Hf4CN (P-421m)

This crystal was built from Hf2N (P42/mnm) by making a 2 + 2 superlattice of N and C (001) planes.

How was it computed?
Structure relaxed by PBE in the program VASP. Relaxed separately: the machine-learned potential MACE-MPA-0.

Computing times, on virtual CPUs of a shared server
Method | k-points | One run
PBE (VASP) | 6×6×5 | 4.4 min on 1 CPU
MACE-MPA-0 | n/a | under 1 s on 1 CPU
One run is the wall time to compute the 12-atom cell from scratch, at fixed geometry with those k-points, plus any analysis of its bands, orbitals and charges, which differs between methods.

The density of states is a broadened average over interpolated bands, and can be 20% or more from the value at the Fermi level itself. The formation energy's elemental references include diamond-cubic C.

Where are the atoms?
{"space_group": "P-421m (No. 113)", "abc_angstrom": [5.379, 5.379, 6.609], "angles": [90, 90, 90], "sites": [["C", "2c", 0, 0.5, 0.1246], ["N", "2c", 0.5, 0, 0.3753], ["Hf", "4e", 0.2964, 0.2036, 0.1283], ["Hf", "4e", 0.2965, 0.2035, 0.6218]]}

What is known of its stability?
At 0 K, MACE-MPA-0 finds it unstable against strain.

What does the calculation predict?
Property | PBE | MACE-MPA-0
Formation energy (eV/atom) | −0.971 | −0.984
Volume per atom (Å³) | 15.93 | 15.93
Density of states within 0.4 eV of E_F (states/eV per atom) | 0.48 | n/a

It has no band gap in PBE, and the states at the Fermi level are mainly Hf d.